MoFe2Pt (I-4m2)

The starting structure is a calculated one from the Alexandria database (agm003178405).

VASP relaxed the cell in PBEsol, with PBE PAW potentials (Fe, Mo_sv, Pt), a 500 eV cutoff, Gaussian smearing of 0.1 eV. A copy was also relaxed with LDA (our DFT code).

Computing times, on virtual CPUs of a shared AMD EPYC server
Method | k-points | One run
PBEsol (VASP) | 13×13×13 | not given
LDA (our DFT code) | 13×13×13 | 53 s on 1 CPU
TASK (VASP) | 13×13×13 | not given
r2SCAN (our DFT code) | 13×13×13 | 2.1 min on 1 CPU
RPA@PBEsol (VASP) | n/a | not given
PBEsol+DMFT (w2dynamics) | 18×18×18 | not given
One run is the wall time to compute the 4-atom cell from scratch, at fixed geometry with those k-points, plus any analysis of its bands, orbitals and charges, which differs between methods. The RPA's time for a cell covers about twenty starts of its program, on the primitive cell and several k-meshes, which count as one run. DMFT's k-points and times are for primitive cells, which can have fewer atoms, and one run covers its bands and all the iterations of its loop.

The anisotropy is the energy with the spins across an axis, as a mean over such directions, less that with them along it. Here that axis is the crystal's main axis of symmetry. It is the spin-orbit part alone, with no dipolar or shape energy, for a perfectly ordered crystal at 0 K, from the magnetic force theorem on a finer k-mesh than the one listed (in the first method, 24×24×24). In tests on 17 metals, PBEsol gave the measured sign for 16, but came within a factor of two for only 10. Bulk MoFe2Pt was computed with parallel spins. At its relaxed geometry under PBEsol, one antiparallel start ends about 35 meV per magnetic atom higher, and no other order was tried.

{"space_group": "I-4m2 (No. 119)", "abc_angstrom": [3.689, 3.689, 7.566], "angles": [90, 90, 90], "sites": [["Fe", "2b", 0, 0, 0.5], ["Fe", "2d", 0.5, 0, 0.25], ["Mo", "2a", 0, 0, 0], ["Pt", "2c", 0, 0.5, 0.25]]}

Property | Method and value
Formation energy (eV/atom) | LDA gives −0.135
Spin moment per atom (μB) | LDA gives 0.61
Volume per atom (Å³) | LDA gives 12.46
Magnetocrystalline anisotropy (positive for an easy axis), in meV/atom | LDA gives −0.052

The machine-learned potential SevenNet-l3i5 disagrees on the volume per atom, giving 13.66 Å³. The hybrid HSE06 in our DFT code has no result, as its electronic state failed the program's own checks. The hybrid HSEsol in our DFT code has no result, as its electronic state failed the program's own checks. Dynamical mean-field theory (PBEsol+DMFT in w2dynamics; U = 6.6 eV and J = 0.82 eV on Fe d; U = 3.2 eV and J = 0.53 eV on Mo d) describes the paramagnet at 600 K. Such results depend on U and J. The paramagnet is a metal whose quasiparticles are damped, so its mass enhancement is rough. It has a mass enhancement of 2.5 and unscreened d moments of up to 1.4 μB.

At 0 K, PBEsol in our DFT code finds no imaginary vibration at the zone centre, though the machine-learned potential SevenNet-l3i5 finds it unstable, with imaginary vibration at the zone centre (down to 114i cm⁻¹). The RPA's numerical error is about 5 meV per atom in a crystal with a clear gap and 15 in one without (40 in a magnetic metal), or at times three times that, so it doesn't resolve smaller differences. Its formation energies count from magnetic elements whose own energies can be 0.1 to 0.2 eV per atom off. In RPA@PBEsol (VASP), at the PBEsol geometry and so with some strain energy, this crystal's formation energy from the elements is −0.086 eV/atom.